Relaxed structures: Mg2ZnSTe2

One point defect at a time was put into Mg2ZnSTe2: Te vacancy (next to 4 Mg); O interstitial. The perfect cell has 24 atoms. Its lattice was held, and the atoms relaxed.

Mg2ZnSTe2 (P3m1), relaxed in r2SCAN (VASP):
{"group": "P3m1", "cell": {"a": 4.296, "c": 10.692}, "sites": [["Mg", "1a", 0, 0, 0.9701], ["Mg", "1b", "1/3", "2/3", 0.3354], ["S", "1a", 0, 0, 0.7427], ["Te", "1b", "1/3", "2/3", 0.0769], ["Te", "1c", "2/3", "1/3", 0.44], ["Zn", "1c", "2/3", "1/3", 0.6849]]}

A neutral Te vacancy (next to 4 Mg) in Mg2ZnSTe2 (P3m1), 24-atom cell, relaxed in r2SCAN (VASP):
{"group": "P3m1", "cell": {"a": 8.592, "c": 10.692}, "sites": [["Mg", "1a", 0, 0, 0.3], ["Mg", "1b", "1/3", "2/3", 0.967], ["Mg", "3d", 0.0004, 0.5002, 0.336], ["Mg", "3d", 0.2924, 0.1462, 0.9823], ["S", "1b", "1/3", "2/3", 0.7371], ["S", "3d", 0.3252, 0.1626, 0.7512], ["Te", "1c", "2/3", "1/3", 0.4472], ["Te", "3d", 0.1611, 0.3222, 0.4326], ["Te", "3d", 0.5019, 0.0037, 0.0745], ["Zn", "1c", "2/3", "1/3", 0.6945], ["Zn", "3d", 0.1628, 0.3257, 0.6825]]}

A neutral Te vacancy (next to 4 Mg) in Mg2ZnSTe2 (P3m1), 24-atom cell, relaxed in PBE (VASP):
{"group": "P3m1", "cell": {"a": 8.671, "c": 10.775}, "sites": [["Mg", "1a", 0, 0, 0.2968], ["Mg", "1b", "1/3", "2/3", 0.9673], ["Mg", "3d", 0.0014, 0.5007, 0.3366], ["Mg", "3d", 0.2941, 0.1471, 0.9828], ["S", "1b", "1/3", "2/3", 0.7375], ["S", "3d", 0.325, 0.1625, 0.752], ["Te", "1c", "2/3", "1/3", 0.4459], ["Te", "3d", 0.1604, 0.3208, 0.4318], ["Te", "3d", 0.5017, 0.0033, 0.0751], ["Zn", "1c", "2/3", "1/3", 0.6937], ["Zn", "3d", 0.1628, 0.3255, 0.6824]]}

A neutral O interstitial in Mg2ZnSTe2 (P3m1), 24-atom cell, relaxed in r2SCAN (VASP):
25
Lattice="8.592 0 0 -4.296 7.4409 0 0 0 10.6924" pbc="T T T"
Te 0.183 2.572 0.805
Te 4.348 2.714 0.751
Te -1.923 6.3 0.809
Te 2.262 6.415 0.763
Mg 4.193 3.034 3.527
Mg -2.681 6.023 3.474
Mg -0.021 2.55 3.571
Mg 2.513 6.043 3.587
O 4.243 5.044 3.704
Te 2.127 1.163 4.488
Te 6.293 1.324 4.452
Te -0.147 5.137 4.472
Te 3.387 4.471 5.952
Zn 5.764 1.792 6.928
Zn -0.019 4.356 6.885
Zn 2.253 1.188 7.154
Zn 5.176 5.492 7.515
S 1.918 3.557 7.848
S 4.304 0.366 7.889
S 0.362 0.149 7.985
S -1.964 3.766 7.99
Mg 4.412 0.253 10.31
Mg 2.213 3.951 10.309
Mg 0.232 0.086 10.384
Mg -1.975 3.805 10.466

A neutral O interstitial in Mg2ZnSTe2 (P3m1), 24-atom cell, relaxed in PBE (VASP):
25
Lattice="8.6709 0 0 -4.3355 7.5093 0 0 0 10.7747" pbc="T T T"
Te 0.186 2.585 0.811
Te 4.382 2.755 0.751
Te -1.92 6.354 0.827
Te 2.287 6.484 0.766
Mg 4.238 3.062 3.547
Mg -2.703 6.08 3.509
Mg -0.009 2.58 3.607
Mg 2.545 6.099 3.61
O 4.284 5.088 3.742
Te 2.161 1.175 4.516
Te 6.353 1.343 4.469
Te -0.132 5.194 4.498
Te 3.404 4.489 6.006
Zn -0.024 4.387 6.932
Zn 5.779 1.835 6.96
Zn 2.269 1.184 7.211
Zn 5.204 5.529 7.588
S 1.923 3.577 7.911
S 4.342 0.379 7.952
S 0.365 0.137 8.051
S -1.987 3.801 8.053
Mg 4.457 0.274 10.389
Mg 2.22 3.997 10.393
Mg 0.255 0.074 10.469
Mg -1.987 3.84 10.55
